Relaxed structures: H3GaNF3

In H3GaNF3, one Ga atom in 6 was replaced by Al or Zn. All runs used one cell of 48 atoms, in which the atoms and the lattice relaxed.

H3GaNF3 (C2), relaxed in r2SCAN:
{"group": "C2", "cell": {"a": 5.443, "b": 9.701, "c": 5.444, "beta": 90.0}, "sites": [["F", "2a", 0, 0.0319, 0], ["F", "2a", 0, 0.5321, 0], ["F", "2b", 0, 0.4958, 0.5], ["F", "2b", 0, 0.9962, 0.5], ["F", "4c", 0.25, 0.2006, 0.7107], ["Ga", "4c", 0.25, 0.5118, 0.2512], ["H", "4c", 0.0986, 0.7662, 0.7154], ["H", "4c", 0.0988, 0.2662, 0.2848], ["H", "4c", 0.25, 0.2813, 0.0253], ["N", "4c", 0.25, 0.8099, 0.7939]]}

H3GaNF3 (C2), relaxed in r2SCAN+D4:
{"group": "C2", "cell": {"a": 5.433, "b": 9.611, "c": 5.429, "beta": 90.0}, "sites": [["F", "2a", 0, 0.0338, 0], ["F", "2a", 0, 0.5338, 0], ["F", "2b", 0, 0.4959, 0.5], ["F", "2b", 0, 0.996, 0.5], ["F", "4c", 0.25, 0.2026, 0.7085], ["Ga", "4c", 0.25, 0.5121, 0.2513], ["H", "4c", 0.0984, 0.265, 0.2836], ["H", "4c", 0.0984, 0.765, 0.7164], ["H", "4c", 0.25, 0.7805, 0.9766], ["N", "4c", 0.25, 0.309, 0.2048]]}

Al substituting for Ga in H3GaNF3 (C2), 1 in 6, relaxed in r2SCAN (doubtful: the cells may differ in a second way, such as a distortion that only some of them made, so their differences needn't come from the stated change):
48
Lattice="-5.3209 5.332 0.029 5.3253 2.6447 -4.9338 -5.3164 -2.6871 -4.9464" pbc="T T T"
Ga -1.317 1.305 -9.775
Ga -4.003 3.941 -9.767
F -5.558 5.052 -9.55
F -1.559 1.301 -7.947
F -3.773 3.955 -7.937
H -1.519 -0.587 -7.245
H -3.774 0.522 -7.208
H 1.514 2.09 -7.229
H -3.816 2.161 -7.212
H -6.813 3.105 -7.195
H -1.513 3.142 -7.178
H -1.507 4.769 -7.194
H -3.816 5.782 -7.185
H -5.204 1.308 -7.055
H 0.099 1.284 -7.064
H -5.419 3.953 -7.053
H -0.113 3.953 -7.028
N -4.22 1.331 -6.776
N 1.084 1.276 -6.789
N -6.402 3.939 -6.772
N -1.091 3.959 -6.737
F -7.75 0.221 -5.009
F -2.397 0.246 -5.034
F -8.236 2.885 -4.993
F -2.812 2.917 -4.965
F 2.435 2.883 -5.03
F -2.413 5.476 -4.948
Ga -3.951 1.345 -4.818
Ga 1.344 1.322 -4.834
Ga -6.667 3.983 -4.811
Al -1.337 3.986 -4.771
F -0.235 2.505 -4.652
F -5.071 -0.229 -4.624
F -5.523 2.444 -4.59
F -5.099 5.108 -4.59
F 0.15 5.07 -4.631
F -3.712 1.34 -2.994
F 1.573 1.366 -3.01
F -6.909 4.023 -2.983
F -1.539 3.998 -3.014
H -1.491 0.51 -2.286
H -1.476 2.15 -2.29
H -3.851 3.108 -2.264
H -3.8 4.747 -2.287
H -0.073 1.323 -2.13
H -5.237 3.975 -2.136
N -1.058 1.328 -1.854
N -4.256 3.948 -1.848

Al substituting for Ga in H3GaNF3 (C2), 1 in 6, relaxed in PBEsol (doubtful: it relaxed to a cell whose proportions differ from the given one's by over 8%):
48
Lattice="-5.3674 5.3469 0.0251 5.3743 2.658 -4.9087 -5.3601 -2.6884 -4.9089" pbc="T T T"
Ga -1.316 1.32 -9.717
Ga -4.037 3.96 -9.71
F -1.52 1.313 -7.871
F -3.841 3.976 -7.86
H -1.539 -0.57 -7.21
H -3.798 0.531 -7.181
H 1.543 2.12 -7.195
H -3.846 2.2 -7.176
H -6.875 3.107 -7.168
H -1.53 3.15 -7.154
H -1.528 4.803 -7.164
H -3.839 5.798 -7.161
H -5.246 1.326 -7.027
H 0.108 1.302 -7.039
H -5.468 3.973 -7.028
H -0.118 3.977 -7.005
N 1.107 1.292 -6.756
N -4.248 1.351 -6.743
N -6.465 3.955 -6.741
N -1.109 3.98 -6.707
F -2.419 0.246 -4.974
F 2.466 2.891 -4.974
F -7.822 0.223 -4.937
F -8.299 2.894 -4.931
F -2.824 2.925 -4.906
F -2.435 5.49 -4.89
Ga 1.354 1.329 -4.806
Ga -3.986 1.352 -4.791
Ga -6.716 3.997 -4.786
Al -1.341 4.001 -4.742
F -5.11 -0.225 -4.593
F -5.569 2.451 -4.562
F -0.233 2.52 -4.63
F -5.139 5.125 -4.567
F 0.15 5.088 -4.608
F -0.243 7.762 -4.586
F 1.548 1.377 -2.966
F -1.511 4.014 -2.965
F -3.779 1.35 -2.949
F -6.921 4.047 -2.94
H -1.506 0.507 -2.29
H -1.496 2.177 -2.285
H -3.885 3.096 -2.266
H -3.822 4.765 -2.29
H -0.075 1.337 -2.135
H -5.281 3.991 -2.139
N -1.073 1.338 -1.853
N -4.285 3.956 -1.848

Al substituting for Ga in H3GaNF3 (C2), 1 in 6, relaxed in r2SCAN+D4 (doubtful: the cells may differ in a second way, such as a distortion that only some of them made, so their differences needn't come from the stated change):
48
Lattice="-5.2935 5.3093 0.0308 5.2995 2.6333 -4.9077 -5.2881 -2.6765 -4.9179" pbc="T T T"
Ga -1.309 1.301 -9.721
Ga -3.978 3.925 -9.709
F -1.563 1.3 -7.895
F -3.734 3.941 -7.881
H -1.503 -0.588 -7.213
H -3.764 0.509 -7.169
H -3.802 2.147 -7.178
H 1.499 2.08 -7.2
H -6.769 3.083 -7.158
H -1.488 4.749 -7.161
H -3.801 5.751 -7.151
H -1.495 3.123 -7.141
H -5.192 1.298 -7.015
H 0.084 1.273 -7.029
H -5.375 3.931 -7.015
H -0.094 3.933 -6.99
N 1.07 1.268 -6.757
N -4.208 1.32 -6.739
N -6.358 3.916 -6.736
N -1.072 3.94 -6.702
F -7.687 0.245 -4.985
F -2.361 0.265 -5.008
F -8.215 2.894 -4.971
F 2.401 2.894 -5.009
F -2.818 2.926 -4.941
F -2.381 5.472 -4.925
Ga -3.927 1.34 -4.787
Ga 1.339 1.318 -4.808
Ga -6.633 3.966 -4.782
Al -1.331 3.972 -4.743
F -5.026 -0.245 -4.583
F -0.249 2.48 -4.611
F 0.165 5.035 -4.591
F -0.255 7.692 -4.562
F -5.509 2.42 -4.549
F -5.057 5.072 -4.548
F -3.676 1.337 -2.964
F 1.581 1.362 -2.987
F -6.885 4.005 -2.956
F -1.543 3.986 -2.988
H -1.477 0.5 -2.279
H -1.462 2.139 -2.287
H -3.832 3.092 -2.254
H -3.787 4.73 -2.28
H -0.059 1.313 -2.121
H -5.222 3.955 -2.124
N -1.044 1.318 -1.849
N -4.24 3.931 -1.839

Zn substituting for Ga in H3GaNF3 (C2), 1 in 6, spin-polarized, relaxed in r2SCAN:
48
Lattice="-5.4502 5.4526 -0.0189 5.4384 2.731 -4.7983 -5.4679 -2.7275 -4.8301" pbc="T T T"
Ga -1.401 1.375 -9.522
Ga -4.104 4.103 -9.536
F -0.045 0.007 -9.285
F -1.625 1.424 -7.686
F -3.875 4.091 -7.703
H -1.581 -0.538 -7.075
H -3.954 0.493 -7.098
H -3.936 2.142 -7.11
H 1.537 2.168 -7.114
H -7.009 3.263 -7.083
H -3.931 5.971 -7.122
H -1.584 3.226 -6.983
H -1.582 4.957 -6.977
H -5.359 1.335 -6.931
H 0.116 1.362 -6.946
H -5.607 4.107 -6.941
H -0.102 4.093 -6.852
N -4.366 1.326 -6.675
N 1.104 1.351 -6.684
N -6.593 4.098 -6.668
N -1.119 4.09 -6.679
F -2.775 2.708 -4.907
F -8.216 2.76 -4.873
F -2.735 5.485 -4.947
F -2.734 0.003 -4.802
F 2.707 2.753 -4.848
Ga -4.101 1.363 -4.72
Ga 1.367 1.357 -4.725
Ga -6.833 4.087 -4.71
Zn -1.388 4.089 -4.627
F -5.454 -0.013 -4.508
F -5.497 2.699 -4.528
F 0.007 2.691 -4.548
F -5.455 5.431 -4.508
F 0.037 5.465 -4.547
F -3.948 1.38 -2.867
F 1.584 1.358 -2.89
F -7.031 4.032 -2.871
F -1.611 4.093 -2.772
H -1.561 0.542 -2.267
H -1.539 2.195 -2.263
H -3.877 3.33 -2.294
H -3.911 4.977 -2.275
H -0.136 1.349 -2.135
H -5.309 4.12 -2.133
N -1.119 1.36 -1.85
N -4.323 4.139 -1.863
F -2.695 2.756 -0.076

Zn substituting for Ga in H3GaNF3 (C2), 1 in 6, spin-polarized, relaxed in PBEsol (doubtful: it relaxed to a cell whose proportions differ from the given one's by over 8%):
48
Lattice="-5.4965 5.4624 -0.0205 5.4791 2.7319 -4.7783 -5.5161 -2.7327 -4.8207" pbc="T T T"
Ga -1.419 1.375 -9.495
Ga -4.152 4.109 -9.512
F -0.043 0.016 -9.27
F -3.958 4.096 -7.661
F -1.604 1.425 -7.641
H -1.594 -0.531 -7.063
H -3.988 0.491 -7.091
H -3.975 2.167 -7.094
H 1.536 2.188 -7.093
H -7.076 3.254 -7.079
H -3.971 5.973 -7.106
H -1.585 3.224 -6.975
H -1.584 4.964 -6.97
H -5.412 1.341 -6.929
H 0.102 1.362 -6.929
H -5.654 4.104 -6.934
H -0.101 4.096 -6.84
N -4.407 1.333 -6.664
N 1.104 1.355 -6.664
N -6.654 4.099 -6.657
N -1.127 4.093 -6.635
F -8.273 2.747 -4.852
F -2.792 2.692 -4.872
F -2.782 5.48 -4.909
F -2.775 -0.012 -4.772
F 2.738 2.741 -4.81
Ga -4.146 1.362 -4.711
Ga 1.368 1.356 -4.709
Ga -6.891 4.092 -4.705
Zn -1.398 4.092 -4.638
F -5.519 0.001 -4.503
F -5.536 2.713 -4.523
F 0.015 2.703 -4.514
F -5.522 5.453 -4.498
F 0.018 5.485 -4.517
F 1.557 1.35 -2.855
F -7.058 4.047 -2.85
F -4.009 1.377 -2.844
F -1.591 4.097 -2.773
H -1.57 0.53 -2.267
H -1.557 2.209 -2.267
H -3.922 3.308 -2.294
H -3.943 4.983 -2.284
H -0.135 1.357 -2.13
H -5.362 4.123 -2.136
N -4.362 4.137 -1.864
N -1.133 1.365 -1.846
F -2.731 2.751 -0.055
